Relaxed structures: GaAs

Biaxial strain was applied to GaAs in the (110) plane. Positive strain is tensile. The atoms and the rest of the lattice relaxed, so that the only stress is the imposed one.

GaAs (F-43m), -1% biaxial strain in the (110) plane, relaxed in PBEsol (VASP):
{"group": "Imm2", "cell": {"a": 3.963, "b": 4.026, "c": 5.604}, "sites": [["As", "2a", 0, 0, 0.9988], ["Ga", "2b", 0, 0.5, 0.7512]]}

GaAs (F-43m), +1% biaxial strain in the (110) plane, relaxed in PBEsol (VASP):
{"group": "Imm2", "cell": {"a": 3.982, "b": 4.043, "c": 5.717}, "sites": [["As", "2a", 0, 0, 0.999], ["Ga", "2b", 0, 0.5, 0.751]]}

GaAs (F-43m), +2% biaxial strain in the (110) plane, relaxed in PBEsol (VASP):
{"group": "Imm2", "cell": {"a": 3.963, "b": 4.083, "c": 5.774}, "sites": [["As", "2a", 0, 0, 0.0018], ["Ga", "2b", 0, 0.5, 0.2482]]}

GaAs (F-43m), +2% biaxial strain in the (110) plane, other dimensions held, relaxed in PBEsol (VASP):
{"group": "Imm2", "cell": {"a": 4.003, "b": 4.083, "c": 5.774}, "sites": [["As", "2a", 0, 0, 0.0012], ["Ga", "2b", 0, 0.5, 0.2488]]}
